Relaxed structures: TaNbW3

In TaNbW3, every Nb atom was replaced by Ti, Mo or Hf. Each began in the structure of TaNbW3, and the atoms and the lattice relaxed within its symmetry.

TaNbW3 (I4mm), relaxed in r2SCAN (our DFT code):
{"group": "I4mm", "cell": {"a": 3.21, "c": 16.122}, "sites": [["Nb", "2a", 0, 0, 0.1996], ["Ta", "2a", 0, 0, 0.0002], ["W", "2a", 0, 0, 0.3971], ["W", "2a", 0, 0, 0.6002], ["W", "2a", 0, 0, 0.8029]]}

TaNbW3 (I4mm), relaxed in PBEsol (our DFT code):
{"group": "I4mm", "cell": {"a": 3.192, "c": 16.018}, "sites": [["Nb", "2a", 0, 0, 0.1997], ["Ta", "2a", 0, 0, 0.0002], ["W", "2a", 0, 0, 0.3973], ["W", "2a", 0, 0, 0.6003], ["W", "2a", 0, 0, 0.8025]]}

TaNbW3 (I4mm), relaxed in LDA (VASP):
{"group": "I4mm", "cell": {"a": 3.176, "c": 15.947}, "sites": [["Nb", "2a", 0, 0, 0.1997], ["Ta", "2a", 0, 0, 0.0001], ["W", "2a", 0, 0, 0.3973], ["W", "2a", 0, 0, 0.5999], ["W", "2a", 0, 0, 0.8029]]}

TaNbW3 (I4mm), relaxed in r2SCAN+rVV10 (VASP):
{"group": "I4mm", "cell": {"a": 3.202, "c": 16.09}, "sites": [["Nb", "2a", 0, 0, 0.1997], ["Ta", "2a", 0, 0, 0.0001], ["W", "2a", 0, 0, 0.3969], ["W", "2a", 0, 0, 0.5999], ["W", "2a", 0, 0, 0.8034]]}

TaTiW3 (I4mm), relaxed in PBEsol (our DFT code):
{"group": "I4mm", "cell": {"a": 3.171, "c": 15.864}, "sites": [["Ta", "2a", 0, 0, 0.0015], ["Ti", "2a", 0, 0, 0.1996], ["W", "2a", 0, 0, 0.3959], ["W", "2a", 0, 0, 0.6012], ["W", "2a", 0, 0, 0.8018]]}

TaTiW3 (I4mm), relaxed in LDA (VASP):
{"group": "I4mm", "cell": {"a": 3.15, "c": 15.757}, "sites": [["Ta", "2a", 0, 0, 0.0015], ["Ti", "2a", 0, 0, 0.1996], ["W", "2a", 0, 0, 0.3958], ["W", "2a", 0, 0, 0.6016], ["W", "2a", 0, 0, 0.8016]]}

TaTiW3 (I4mm), relaxed in r2SCAN+rVV10 (VASP):
{"group": "I4mm", "cell": {"a": 3.18, "c": 15.909}, "sites": [["Ta", "2a", 0, 0, 0.0016], ["Ti", "2a", 0, 0, 0.1996], ["W", "2a", 0, 0, 0.3954], ["W", "2a", 0, 0, 0.6009], ["W", "2a", 0, 0, 0.8026]]}

TaMoW3 (I4mm), relaxed in PBEsol (our DFT code):
{"group": "I4mm", "cell": {"a": 3.168, "c": 15.905}, "sites": [["Mo", "2a", 0, 0, 0.1998], ["Ta", "2a", 0, 0, 0.9999], ["W", "2a", 0, 0, 0.397], ["W", "2a", 0, 0, 0.6034], ["W", "2a", 0, 0, 0.7999]]}

TaMoW3 (I4mm), relaxed in LDA (VASP):
{"group": "I4mm", "cell": {"a": 3.15, "c": 15.816}, "sites": [["Mo", "2a", 0, 0, 0.1998], ["Ta", "2a", 0, 0, 0.9999], ["W", "2a", 0, 0, 0.3969], ["W", "2a", 0, 0, 0.6034], ["W", "2a", 0, 0, 0.8]]}

TaMoW3 (I4mm), relaxed in r2SCAN+rVV10 (VASP):
{"group": "I4mm", "cell": {"a": 3.174, "c": 15.945}, "sites": [["Mo", "2a", 0, 0, 0.1998], ["Ta", "2a", 0, 0, 0.9998], ["W", "2a", 0, 0, 0.3965], ["W", "2a", 0, 0, 0.6036], ["W", "2a", 0, 0, 0.8003]]}

TaHfW3 (I4mm), relaxed in PBEsol (our DFT code):
{"group": "I4mm", "cell": {"a": 3.211, "c": 16.352}, "sites": [["Hf", "2a", 0, 0, 0.1999], ["Ta", "2a", 0, 0, 0.0002], ["W", "2a", 0, 0, 0.3976], ["W", "2a", 0, 0, 0.5944], ["W", "2a", 0, 0, 0.808]]}

TaHfW3 (I4mm), relaxed in LDA (VASP):
{"group": "I4mm", "cell": {"a": 3.19, "c": 16.227}, "sites": [["Hf", "2a", 0, 0, 0.1999], ["Ta", "2a", 0, 0, 0.0003], ["W", "2a", 0, 0, 0.3974], ["W", "2a", 0, 0, 0.5949], ["W", "2a", 0, 0, 0.8076]]}

TaHfW3 (I4mm), relaxed in r2SCAN+rVV10 (VASP):
{"group": "I4mm", "cell": {"a": 3.219, "c": 16.39}, "sites": [["Hf", "2a", 0, 0, 0.1999], ["Ta", "2a", 0, 0, 0.0002], ["W", "2a", 0, 0, 0.3971], ["W", "2a", 0, 0, 0.5941], ["W", "2a", 0, 0, 0.8086]]}

TaHfW3 (I4mm), held on the lattice of TaNbW3, relaxed in r2SCAN (our DFT code):
{"group": "I4mm", "cell": {"a": 3.21, "c": 16.122}, "sites": [["Hf", "2a", 0, 0, 0.1998], ["Ta", "2a", 0, 0, 0.0004], ["W", "2a", 0, 0, 0.3975], ["W", "2a", 0, 0, 0.5946], ["W", "2a", 0, 0, 0.8076]]}

TaHfW3 (I4mm), held on the lattice of TaNbW3, relaxed in PBEsol (our DFT code):
{"group": "I4mm", "cell": {"a": 3.192, "c": 16.018}, "sites": [["Hf", "2a", 0, 0, 0.1998], ["Ta", "2a", 0, 0, 0.0003], ["W", "2a", 0, 0, 0.3977], ["W", "2a", 0, 0, 0.5952], ["W", "2a", 0, 0, 0.8069]]}

TaHfW3 (I4mm), held on the lattice of TaNbW3, relaxed in LDA (VASP):
{"group": "I4mm", "cell": {"a": 3.176, "c": 15.946}, "sites": [["Hf", "2a", 0, 0, 0.1999], ["Ta", "2a", 0, 0, 0.0003], ["W", "2a", 0, 0, 0.3975], ["W", "2a", 0, 0, 0.5956], ["W", "2a", 0, 0, 0.8067]]}

TaHfW3 (I4mm), held on the lattice of TaNbW3, relaxed in r2SCAN+rVV10 (VASP):
{"group": "I4mm", "cell": {"a": 3.202, "c": 16.09}, "sites": [["Hf", "2a", 0, 0, 0.1999], ["Ta", "2a", 0, 0, 0.0004], ["W", "2a", 0, 0, 0.3972], ["W", "2a", 0, 0, 0.5948], ["W", "2a", 0, 0, 0.8077]]}
